Relaxed structures: LiAgHgSnS3Te

The Sn and Hg atoms of LiAgHgSnS3Te were arranged in different patterns on the sites that they share. All patterns used one cell of 16 atoms with 4 of these sites, and the atoms and the lattice relaxed.

LiAgHgSnS3Te (P1), relaxed in r2SCAN (VASP):
16
Lattice="-4.1461 -0.0112 5.9594 4.2798 -0.0213 5.9621 -0.0097 8.2209 -0.0221" pbc="T T T"
Te 0.125 4.027 1.442
S -0.022 0.063 1.742
Hg -2.059 4.141 3.146
Sn -1.957 0.009 3.184
Hg 2.159 0.025 3.158
Sn 2.251 4.114 3.174
S -2.117 1.952 4.637
S 2.091 6.058 4.627
S -2.001 6.298 4.644
S 2.217 2.182 4.657
Li 0.046 5.817 5.914
Ag 0.023 2.282 5.981
Ag 4.231 6.387 5.971
Te 0.187 8.121 7.392
S 0.04 4.157 7.692
Li 0.118 1.69 11.886

LiAgHgSnS3Te (Cc), relaxed in PBEsol (VASP):
{"group": "Cc", "cell": {"a": 11.835, "b": 8.263, "c": 8.208, "beta": 90.93}, "sites": [["Ag", "4a", 0.2438, 0.2423, 0.7215], ["Hg", "4a", 0.4539, 0.4969, 0.9914], ["Li", "4a", 0.2551, 0.2436, 0.2906], ["S", "4a", 0.1063, 0.2404, 0.4889], ["S", "4a", 0.3388, 0.4913, 0.2388], ["S", "4a", 0.3786, 0.0009, 0.743], ["Sn", "4a", 0.0077, 0.4935, 0.4956], ["Te", "4a", 0.1299, 0.2247, 0.0077]]}

LiAgHgSnS3Te (Cm), relaxed in PBEsol (VASP):
{"group": "Cm", "cell": {"a": 11.714, "b": 8.453, "c": 8.163, "beta": 91.05}, "sites": [["Ag", "2a", 0.004, 0.5, 0.2665], ["Ag", "2a", 0.4998, 0.5, 0.7807], ["Hg", "4b", 0.2514, 0.2584, 0.511], ["Li", "2a", 0.4873, 0, 0.6991], ["Li", "2a", 0.4973, 0.5, 0.212], ["S", "2a", 0.1329, 0.5, 0.5071], ["S", "2a", 0.153, 0, 0.0093], ["S", "4b", 0.3943, 0.2552, 0.2547], ["S", "4b", 0.3951, 0.2456, 0.7707], ["Sn", "4b", 0.2775, 0.2412, 0.0103], ["Te", "2a", 0.1143, 0, 0.4952], ["Te", "2a", 0.1263, 0.5, 0.9818]]}
